Ru5Ag3 (Amm2)

This crystal was modelled from Ru5Rh3 (Amm2; itself made from Ru by substitution) by replacing Rh by Ag.

r2SCAN: meta-GGA DFT, gave the structure
PBEsol: plane-wave DFT, relaxed for itself

Computing times, on virtual CPUs of a shared AMD EPYC server
Method | k-points | One run
r2SCAN | 10×9×9 | 3 min on 1 CPU
PBEsol | 10×9×9 | 1.8 min on 1 CPU
r2SCAN+SOC | 10×9×9 | 1.8 min on 4 CPUs
HSE06 | 8×7×7 | 84 s on 8 CPUs
One run is the wall time to compute the 8-atom cell from scratch, at fixed geometry with those k-points, plus any analysis of its bands, orbitals and charges, which differs between methods.

The resistivity is only the part that phonons cause in a perfect, ordered crystal, by the Boltzmann equation with harmonic phonons and no thermal expansion. In tests, half of 74 compounds measured 1.1 to 2 times r2SCAN's value, or 1.2 to 2.1 times PBEsol's, in part from their defects. A quarter measured more, carbides often several times as much, and a few about a third less than was computed. With a mean free path under about 3 nm a real metal's resistivity begins to saturate. That is left out, and may be why PBEsol puts titanium's and vanadium's about 25% high. The mean over directions is the inverse of the mean conductivity, and is near a polycrystal's value.

Property | Method and value
Formation energy (eV/atom) | r2SCAN gives 0.563, PBEsol gives 0.559
Volume per atom (Å³) | r2SCAN gives 15.22, PBEsol gives 14.79
Resistivity from phonons at 300 K (mean over directions), in μΩ cm | PBEsol gives 72.4
Bulk modulus (GPa) | PBEsol gives 194

It has no band gap in r2SCAN, and the states at the Fermi level are mainly Ru d. It has none in HSE06 either. The machine-learned potential MACE-MPA-0 disagrees on the bulk modulus, giving 128 GPa.

At 0 K, PBEsol finds no imaginary vibration in a supercell of 96 atoms. In r2SCAN it is unstable against its elements.

The crystal is orthorhombic (Amm2). Its primitive cell in JSON:
{"lattice_angstrom": [[4.4388, 0.0, 0.0], [0.0, 2.7362, 5.0124], [0.0, -2.7362, 5.0124]], "species": ["Ru", "Ru", "Ru", "Ru", "Ru", "Ag", "Ag", "Ag"], "fractional": [[0.5, 0.3458, 0.7739], [0.0, 0.2177, 0.6499], [0.5, 0.7739, 0.3458], [0.0, 0.6499, 0.2177], [0.5, 0.857, 0.857], [0.0, 0.1573, 0.1573], [0.5, 0.3009, 0.3009], [0.0, 0.6976, 0.6976]]}